Relaxed structures: InSe

In a sheet of InSe, one In atom in 16 was replaced by Ga, Cd or Sn. All runs used one cell of 32 atoms, in which the atoms and the in-plane lattice relaxed.

A sheet of InSe, relaxed in r2SCAN:
32
Lattice="8.1122 -11.1355 0 8.1122 11.1355 0 0 0 16.0851" pbc="T T F"
Se 4.056 -3.162 6.364
Se 8.112 -3.162 6.364
Se 12.168 -3.162 6.364
Se 2.028 2.406 6.364
Se 6.084 2.406 6.364
Se 10.14 2.406 6.364
Se 14.196 2.406 6.364
Se 8.112 7.973 6.364
In 8.112 -9.784 7.715
In 6.084 -4.216 7.715
In 10.14 -4.216 7.715
In 4.056 1.352 7.715
In 8.112 1.352 7.715
In 12.168 1.352 7.715
In 6.084 6.919 7.715
In 10.14 6.919 7.715
In 6.084 -6.919 8.37
In 10.14 -6.919 8.37
In 4.056 -1.352 8.37
In 8.112 -1.352 8.37
In 12.168 -1.352 8.37
In 6.084 4.216 8.37
In 10.14 4.216 8.37
In 8.112 9.784 8.37
Se 8.112 -7.973 9.721
Se 2.028 -2.406 9.721
Se 6.084 -2.406 9.721
Se 10.14 -2.406 9.721
Se 14.196 -2.406 9.721
Se 4.056 3.162 9.721
Se 8.112 3.162 9.721
Se 12.168 3.162 9.721

Ga substituting for In in a sheet of InSe, 1 in 16, relaxed in r2SCAN:
32
Lattice="8.0752 -11.0567 0 8.0752 11.0567 0 0 0 16.0851" pbc="T T F"
Se 8.108 -3.208 6.372
Se 12.08 -3.208 6.372
Se 4.02 -3.101 6.355
Se 6.062 2.375 6.366
Se 10.094 2.401 6.373
Se 14.126 2.375 6.366
Se 2.019 2.548 6.391
Se 8.093 7.956 6.355
In 8.105 -9.671 7.716
In 10.094 -4.347 7.748
In 6.034 -4.175 7.698
In 8.084 1.311 7.718
In 12.104 1.311 7.718
In 4.008 1.385 7.716
In 6.079 6.882 7.698
In 10.094 6.878 7.726
Ga 10.094 -6.921 8.334
In 6.056 -6.861 8.36
In 8.114 -1.395 8.366
In 12.074 -1.395 8.366
In 4.024 -1.314 8.383
In 6.057 4.196 8.36
In 10.094 4.177 8.405
In 8.088 9.743 8.383
Se 8.193 -7.796 9.657
Se 10.094 -2.491 9.74
Se 2.019 -2.382 9.747
Se 6.049 -2.379 9.717
Se 14.139 -2.379 9.717
Se 8.052 3.112 9.739
Se 12.136 3.112 9.739
Se 3.92 3.261 9.657

Ga substituting for In in a sheet of InSe, 1 in 16, relaxed in PBEsol:
32
Lattice="7.9973 -10.9998 0 7.9973 10.9998 0 0 0 16.0851" pbc="T T F"
Se 3.98 -3.082 6.348
Se 8.016 7.918 6.348
Se 8.031 -3.185 6.366
Se 11.962 -3.185 6.366
Se 6.004 2.368 6.36
Se 9.997 2.393 6.365
Se 13.989 2.368 6.36
Se 1.999 2.54 6.383
In 8.027 -9.621 7.724
In 5.976 -4.152 7.709
In 8.007 1.306 7.728
In 11.986 1.306 7.728
In 3.968 1.379 7.724
In 6.02 6.848 7.709
In 9.997 6.843 7.737
In 9.997 -4.319 7.759
Ga 9.997 -6.885 8.327
In 5.996 -6.828 8.352
In 8.036 -1.388 8.357
In 11.957 -1.388 8.357
In 3.984 -1.309 8.371
In 6 4.172 8.352
In 9.997 4.154 8.394
In 8.012 9.69 8.371
Se 8.113 -7.764 9.666
Se 9.997 -2.481 9.748
Se 5.99 -2.37 9.723
Se 14.004 -2.37 9.723
Se 7.976 3.091 9.745
Se 12.017 3.091 9.745
Se 3.883 3.236 9.666
Se 1.999 -2.375 9.753

Cd substituting for In in a sheet of InSe, 1 in 16, relaxed in r2SCAN:
32
Lattice="8.1638 -11.0634 0 8.1638 11.0634 0 0 0 16.0851" pbc="T T F"
Se 2.041 2.348 6.344
Se 10.205 2.368 6.342
Se 8.163 -3.165 6.379
Se 12.246 -3.165 6.379
Se 4.09 -3.134 6.355
Se 6.124 2.394 6.356
Se 14.285 2.394 6.356
Se 8.156 7.929 6.355
In 8.185 -9.666 7.721
In 6.112 -4.192 7.718
In 10.205 -4.236 7.749
In 4.061 1.397 7.721
In 8.154 1.352 7.692
In 12.255 1.352 7.692
In 6.133 6.871 7.718
In 10.205 6.895 7.683
In 10.205 4.185 8.342
In 6.13 -6.892 8.395
In 8.162 -1.355 8.362
In 12.248 -1.355 8.362
In 4.089 -1.319 8.36
In 6.116 4.172 8.395
In 8.156 9.744 8.36
Cd 10.205 -6.915 8.455
Se 2.041 -2.372 9.693
Se 6.118 -2.375 9.716
Se 14.292 -2.375 9.716
Se 10.205 -2.345 9.722
Se 8.191 3.143 9.703
Se 12.218 3.143 9.703
Se 8.1 -7.944 9.758
Se 4.146 3.119 9.758

Cd substituting for In in a sheet of InSe, 1 in 16, relaxed in PBEsol:
32
Lattice="8.0829 -11.0003 0 8.0829 11.0003 0 0 0 16.0851" pbc="T T F"
Se 4.05 -3.111 6.345
Se 2.021 2.348 6.335
Se 6.068 2.384 6.349
Se 10.104 2.357 6.345
Se 14.139 2.384 6.349
Se 8.075 7.89 6.345
Se 8.086 -3.142 6.375
Se 12.121 -3.142 6.375
In 8.103 -9.608 7.726
In 6.052 -4.165 7.725
In 8.073 1.343 7.711
In 12.134 1.343 7.711
In 4.022 1.392 7.726
In 6.073 6.835 7.725
In 10.104 6.859 7.691
In 10.104 -4.221 7.761
In 4.05 -1.312 8.347
In 10.104 4.16 8.338
In 8.074 9.689 8.347
In 6.069 -6.851 8.38
Cd 10.104 -6.889 8.434
In 8.083 -1.353 8.36
In 12.125 -1.353 8.36
In 6.055 4.149 8.38
Se 2.021 -2.361 9.696
Se 6.054 -2.368 9.724
Se 14.154 -2.368 9.724
Se 10.104 -2.347 9.734
Se 8.107 3.124 9.714
Se 12.101 3.124 9.714
Se 8.026 -7.896 9.758
Se 4.098 3.104 9.758

Sn substituting for In in a sheet of InSe, 1 in 16, relaxed in r2SCAN:
32
Lattice="8.1681 -11.1155 0 8.1681 11.1155 0 0 0 16.0851" pbc="T T F"
Se 4.088 -3.162 6.335
Se 8.105 -3.159 6.286
Se 12.315 -3.159 6.286
Se 10.21 2.4 6.3
Se 8.165 7.953 6.335
Se 6.107 2.415 6.354
Se 14.313 2.415 6.354
Se 2.042 2.639 6.674
In 10.21 -4.227 7.573
In 6.122 -4.208 7.692
In 8.175 1.348 7.652
In 12.245 1.348 7.652
In 6.13 6.908 7.692
In 10.21 6.903 7.668
In 8.126 -9.748 7.773
In 4.126 1.368 7.773
In 4.08 -1.356 8.335
In 8.169 -1.358 8.294
In 12.252 -1.358 8.294
In 10.21 4.201 8.318
In 8.173 9.76 8.335
In 6.081 -6.907 8.373
In 6.171 4.209 8.373
Sn 10.21 -6.905 8.877
Se 10.21 -2.398 9.623
Se 2.042 -2.403 9.681
Se 6.134 -2.381 9.676
Se 14.287 -2.381 9.676
Se 8.206 3.136 9.68
Se 12.215 3.136 9.68
Se 7.937 -8.074 9.874
Se 4.315 3.042 9.874

Sn substituting for In in a sheet of InSe, 1 in 16, relaxed in PBEsol:
32
Lattice="8.0924 -11.0504 0 8.0924 11.0504 0 0 0 16.0851" pbc="T T F"
Se 4.049 -3.126 6.331
Se 8.031 -3.142 6.285
Se 12.2 -3.142 6.285
Se 6.051 2.397 6.343
Se 10.115 2.39 6.297
Se 14.18 2.397 6.343
Se 8.09 7.925 6.331
Se 2.023 2.612 6.649
In 10.115 -4.2 7.593
In 6.058 -4.179 7.7
In 8.1 1.338 7.662
In 12.131 1.338 7.662
In 6.081 6.872 7.7
In 10.115 6.866 7.676
In 8.049 -9.688 7.786
In 4.09 1.362 7.786
In 6.018 -6.865 8.348
In 8.092 -1.354 8.289
In 12.139 -1.354 8.289
In 4.042 -1.346 8.339
In 6.121 4.185 8.348
In 10.115 4.173 8.316
In 8.097 9.704 8.339
Sn 10.115 -6.87 8.842
Se 10.115 -2.39 9.638
Se 2.023 -2.397 9.695
Se 6.078 -2.377 9.687
Se 14.153 -2.377 9.687
Se 8.123 3.109 9.687
Se 12.108 3.109 9.687
Se 7.858 -8.01 9.871
Se 4.28 3.04 9.871
